Relaxed structures: MgAl3B8

One point defect at a time was put into MgAl3B8: Al vacancy (site 1 of 2); Al vacancy (site 2 of 2). The perfect cell has 48 atoms. Its lattice was held, and the atoms relaxed.

A neutral Al vacancy (site 1 of 2) in MgAl3B8 (Pmmm), 48-atom cell, relaxed in PBEsol:
{"group": "Fmm2", "cell": {"a": 10.478, "b": 13.062, "c": 12.052}, "sites": [["Al", "4a", 0, 0, 0.1299], ["Al", "4a", 0, 0, 0.6143], ["Al", "4a", 0, 0, 0.8759], ["Al", "8b", 0.25, 0.25, 0.2512], ["Al", "8c", 0, 0.245, 0.376], ["Al", "8c", 0, 0.25, 0.1233], ["Al", "8d", 0.2409, 0, 0.2538], ["B", "16e", 0.0822, 0.1266, 0.5002], ["B", "16e", 0.0824, 0.1245, 0.9999], ["B", "16e", 0.0824, 0.1256, 0.2502], ["B", "16e", 0.0824, 0.1243, 0.7498], ["B", "16e", 0.1656, 0.1258, 0.8733], ["B", "16e", 0.1659, 0.1255, 0.1264], ["B", "16e", 0.166, 0.1265, 0.3731], ["B", "16e", 0.1662, 0.1261, 0.6268], ["Mg", "8b", 0.25, 0.25, 0.4999], ["Mg", "8d", 0.2457, 0, 0.4982]]}

A neutral Al vacancy (site 2 of 2) in MgAl3B8 (Pmmm), 48-atom cell, relaxed in PBEsol:
{"group": "Fmmm", "cell": {"a": 10.478, "b": 12.052, "c": 13.062}, "sites": [["Al", "4b", 0, 0, 0.5], ["Al", "8i", 0, 0, 0.245], ["Al", "16k", 0.25, 0.1259, 0.25], ["Al", "16o", 0.2417, 0.1232, 0], ["B", "16n", 0.1669, 0, 0.3746], ["B", "16n", 0.1674, 0, 0.1255], ["B", "32p", 0.084, 0.1235, 0.3753], ["B", "32p", 0.0842, 0.1234, 0.1264], ["B", "32p", 0.1675, 0.25, 0.3741], ["Mg", "8c", 0, 0.25, 0.25], ["Mg", "8h", 0, 0.2458, 0]]}
